Relaxed structures: Hf2Pt9Ga

One point defect at a time was put into Hf2Pt9Ga: Ga-on-Pt antisite (site 2 of 4); Ga-on-Pt antisite (site 3 of 4). The perfect cell has 24 atoms. Its lattice was held, and the atoms relaxed.

Hf2Pt9Ga (P4/mmm), relaxed in r2SCAN+D3(BJ)-ATM:
{"group": "P4/mmm", "cell": {"a": 3.974, "c": 11.868}, "sites": [["Ga", "1a", 0, 0, 0], ["Hf", "2g", 0, 0, 0.3288], ["Pt", "1c", 0.5, 0.5, 0], ["Pt", "2e", 0, 0.5, 0.5], ["Pt", "2h", 0.5, 0.5, 0.3315], ["Pt", "4i", 0, 0.5, 0.1637]]}

A neutral Ga-on-Pt antisite (site 2 of 4) in Hf2Pt9Ga (P4/mmm), 24-atom cell, relaxed in r2SCAN:
{"group": "Fmmm", "cell": {"a": 7.964, "b": 7.964, "c": 23.787}, "sites": [["Ga", "4a", 0, 0, 0], ["Ga", "8d", 0.25, 0, 0.25], ["Hf", "16n", 0.2412, 0, 0.4121], ["Pt", "4b", 0, 0, 0.5], ["Pt", "8c", 0, 0.25, 0.25], ["Pt", "8e", 0.25, 0.25, 0], ["Pt", "8i", 0, 0, 0.1672], ["Pt", "8i", 0, 0, 0.3322], ["Pt", "16j", 0.25, 0.25, 0.1674], ["Pt", "16m", 0, 0.2408, 0.083]]}

A neutral Ga-on-Pt antisite (site 2 of 4) in Hf2Pt9Ga (P4/mmm), 24-atom cell, relaxed in PBEsol:
{"group": "Fmmm", "cell": {"a": 7.924, "b": 7.924, "c": 23.66}, "sites": [["Ga", "4a", 0, 0, 0], ["Ga", "8d", 0.25, 0, 0.25], ["Hf", "16n", 0.242, 0, 0.4124], ["Pt", "4b", 0, 0, 0.5], ["Pt", "8c", 0, 0.25, 0.25], ["Pt", "8e", 0.25, 0.25, 0], ["Pt", "8i", 0, 0, 0.1672], ["Pt", "8i", 0, 0, 0.3324], ["Pt", "16j", 0.25, 0.25, 0.1675], ["Pt", "16m", 0, 0.2421, 0.0832]]}

A neutral Ga-on-Pt antisite (site 2 of 4) in Hf2Pt9Ga (P4/mmm), 24-atom cell, relaxed in r2SCAN+D3(BJ)-ATM:
{"group": "Fmmm", "cell": {"a": 7.949, "b": 7.949, "c": 23.736}, "sites": [["Ga", "4a", 0, 0, 0], ["Ga", "8d", 0.25, 0, 0.25], ["Hf", "16n", 0.2413, 0, 0.4122], ["Pt", "4b", 0, 0, 0.5], ["Pt", "8c", 0, 0.25, 0.25], ["Pt", "8e", 0.25, 0.25, 0], ["Pt", "8i", 0, 0, 0.1673], ["Pt", "8i", 0, 0, 0.3322], ["Pt", "16j", 0.25, 0.25, 0.1675], ["Pt", "16m", 0, 0.2408, 0.083]]}

A neutral Ga-on-Pt antisite (site 3 of 4) in Hf2Pt9Ga (P4/mmm), 24-atom cell, relaxed in r2SCAN:
{"group": "I4mm", "cell": {"a": 5.631, "c": 23.787}, "sites": [["Ga", "2a", 0, 0, 0.1672], ["Ga", "4b", 0, 0.5, 0.4985], ["Hf", "4b", 0, 0.5, 0.1644], ["Hf", "4b", 0, 0.5, 0.3364], ["Pt", "2a", 0, 0, 0.0013], ["Pt", "2a", 0, 0, 0.3331], ["Pt", "2a", 0, 0, 0.501], ["Pt", "2a", 0, 0, 0.6659], ["Pt", "2a", 0, 0, 0.8333], ["Pt", "8c", 0.2485, 0.2485, 0.0842], ["Pt", "8c", 0.2496, 0.2496, 0.2482], ["Pt", "8c", 0.2497, 0.2497, 0.9175]]}

A neutral Ga-on-Pt antisite (site 3 of 4) in Hf2Pt9Ga (P4/mmm), 24-atom cell, relaxed in PBEsol:
{"group": "I4mm", "cell": {"a": 5.603, "c": 23.66}, "sites": [["Ga", "2a", 0, 0, 0.1668], ["Ga", "4b", 0, 0.5, 0.4988], ["Hf", "4b", 0, 0.5, 0.1645], ["Hf", "4b", 0, 0.5, 0.3362], ["Pt", "2a", 0, 0, 0.0011], ["Pt", "2a", 0, 0, 0.3332], ["Pt", "2a", 0, 0, 0.5009], ["Pt", "2a", 0, 0, 0.6659], ["Pt", "2a", 0, 0, 0.8335], ["Pt", "8c", 0.2487, 0.2487, 0.084], ["Pt", "8c", 0.2497, 0.2497, 0.2484], ["Pt", "8c", 0.2497, 0.2497, 0.9175]]}

A neutral Ga-on-Pt antisite (site 3 of 4) in Hf2Pt9Ga (P4/mmm), 24-atom cell, relaxed in r2SCAN+D3(BJ)-ATM:
{"group": "I4mm", "cell": {"a": 5.621, "c": 23.736}, "sites": [["Ga", "2a", 0, 0, 0.1671], ["Ga", "4b", 0, 0.5, 0.4986], ["Hf", "4b", 0, 0.5, 0.1644], ["Hf", "4b", 0, 0.5, 0.3364], ["Pt", "2a", 0, 0, 0.0012], ["Pt", "2a", 0, 0, 0.3331], ["Pt", "2a", 0, 0, 0.501], ["Pt", "2a", 0, 0, 0.6658], ["Pt", "2a", 0, 0, 0.8334], ["Pt", "8c", 0.2484, 0.2484, 0.0841], ["Pt", "8c", 0.2496, 0.2496, 0.2482], ["Pt", "8c", 0.2497, 0.2497, 0.9176]]}
